Ca3SnO5 (I4/mcm)

This crystal was built from Ba3SiO5 (I4/mcm) by replacing Ba by Ca, then replacing Si by Sn.

The geometry is from r2SCAN (VASP, 520 eV cutoff) under symmetry constraints. Single-point runs followed with the hybrid HSE06 (VASP). Values from PBEsol (GPAW) follow a separate relaxation.

Computing times, on virtual CPUs of a shared Intel Xeon server
Method | k-points | One run
r2SCAN (VASP) | 5×5×5 | not given
PBEsol (GPAW) | 5×5×5 | 5.1 min on 6 CPUs
mBJ (VASP) | 5×5×5 | not given
MVS (VASP) | 5×5×5 | not given
DD-PBE0 (VASP) | 3×3×3 | not given
HSE06 (VASP) | 3×3×3 | not given
One run is the wall time to compute the 18-atom cell from scratch, at fixed geometry with those k-points, plus any analysis of its bands, orbitals and charges, which differs between methods. One run of DD-PBE0 (VASP) leaves out the run for its permittivity.

A machine-learned potential finds that this structure, once disturbed, distorts and gains at least 112 meV per atom.

data_Ca3SnO5
_symmetry_space_group_name_H-M 'I4/mcm'
_symmetry_Int_Tables_number 140
_cell_length_a 6.524
_cell_length_b 6.524
_cell_length_c 11.827
_cell_angle_alpha 90
_cell_angle_beta 90
_cell_angle_gamma 90
loop_
_atom_site_label
_atom_site_fract_x
_atom_site_fract_y
_atom_site_fract_z
O1 0 0 0
O2 0.1622 0.3378 0.1466
Sn1 0 0.5 0.25
Ca1 0 0 0.25
Ca2 0.3161 0.1839 0

At 0 K, r2SCAN finds a vibration that is very soft or unstable.

Property | r2SCAN | HSE06 | PBEsol
Band gap (eV) | 1.69 | 2.58 | 1.19
Formation energy (eV/atom) | −2.551 | n/a | −2.371
Volume per atom (Å³) | 13.98 | n/a | 13.74
Harmonic-mean electron mass (m_e) | 0.419 | n/a | 0.374
Harmonic-mean hole mass (m_e) | 2.03 | n/a | 1.89
Highest TO phonon at Γ (cm⁻¹) | n/a | n/a | 754

In r2SCAN the gap is indirect; the valence edge is mainly O p; the conduction edge is mainly O p, Sn s and O s. mBJ in the program VASP disagrees on the harmonic-mean hole mass, giving 2.89 m_e.